Relaxed structures: Pd2ZnIn2

Films of Pd2ZnIn2 with (100) faces were cut to different thicknesses. Each has the bulk's composition, and bare surfaces. Indices refer to the conventional cell of the ordered crystal (P4/mbm). The in-plane lattice was held at the bulk's, and all atoms relaxed.

Pd2ZnIn2 (P4/mbm), relaxed in PBEsol:
{"group": "P4/mbm", "cell": {"a": 6.884, "c": 3.724}, "sites": [["In", "4h", 0.1553, 0.3447, 0.5], ["Pd", "4g", 0.149, 0.649, 0], ["Zn", "2a", 0, 0, 0]]}

The (100) surface of Pd2ZnIn2 (P4/mbm), 3.4 Å film, relaxed in r2SCAN:
5
Lattice="6.9234 0 0 0 3.755 0 0 0 15.1386" pbc="T T F"
In 2.51 1.878 6.349
Pd 4.606 0 6.824
Zn 0 0 7.569
Pd 2.318 0 8.314
In 4.414 1.878 8.789

The (100) surface of Pd2ZnIn2 (P4/mbm), 3.4 Å film, relaxed in PBEsol:
5
Lattice="6.8844 0 0 0 3.7241 0 0 0 15.1386" pbc="T T F"
In 2.478 1.862 6.367
Pd 4.565 0 6.808
Zn 0 0 7.569
Pd 2.319 0 8.33
In 4.407 1.862 8.772

The (100) surface of Pd2ZnIn2 (P4/mbm), 6.9 Å film, relaxed in r2SCAN:
10
Lattice="6.9234 0 0 0 3.755 0 0 0 18.5809" pbc="T T F"
In 2.312 1.878 6.419
Pd 4.525 0 6.667
Zn 0.015 0 7.503
Pd 2.401 0 8.558
In 4.593 1.878 8.575
Pd 5.863 0 10.023
In 1.132 1.878 10.006
Zn 3.477 0 11.078
Pd 1.063 0 11.914
In 5.773 1.878 12.161

The (100) surface of Pd2ZnIn2 (P4/mbm), 6.9 Å film, relaxed in PBEsol:
10
Lattice="6.8844 0 0 0 3.7241 0 0 0 18.5809" pbc="T T F"
In 2.309 1.862 6.427
Pd 4.488 0 6.675
Zn 0.011 0 7.512
Pd 2.401 0 8.559
In 4.559 1.862 8.593
Pd 5.843 0 10.021
In 1.117 1.862 9.988
Zn 3.454 0 11.068
Pd 1.046 0 11.906
In 5.751 1.862 12.154

The (100) surface of Pd2ZnIn2 (P4/mbm), 10.3 Å film, relaxed in r2SCAN:
15
Lattice="6.9234 0 0 0 3.755 0 0 0 22.0231" pbc="T T F"
In 2.252 1.878 6.421
Pd 4.481 0 6.683
Zn 0.017 0 7.419
Pd 2.397 0 8.622
In 4.549 1.878 8.574
Pd 5.882 0 9.968
In 1.073 1.878 9.963
Zn 3.462 0 11.012
Pd 1.042 0 12.055
In 5.85 1.878 12.06
Pd 4.527 0 13.401
In 2.374 1.878 13.449
Zn 6.906 0 14.604
Pd 2.442 0 15.34
In 4.672 1.878 15.602

The (100) surface of Pd2ZnIn2 (P4/mbm), 10.3 Å film, relaxed in PBEsol:
15
Lattice="6.8844 0 0 0 3.7241 0 0 0 22.0231" pbc="T T F"
In 2.26 1.862 6.443
Pd 4.453 0 6.699
Zn 0.013 0 7.451
Pd 2.397 0 8.619
In 4.531 1.862 8.6
Pd 5.858 0 9.989
In 1.066 1.862 9.952
Zn 3.442 0 11.012
Pd 1.027 0 12.034
In 5.818 1.862 12.071
Pd 4.487 0 13.404
In 2.354 1.862 13.423
Zn 6.871 0 14.572
Pd 2.431 0 15.324
In 4.625 1.862 15.58
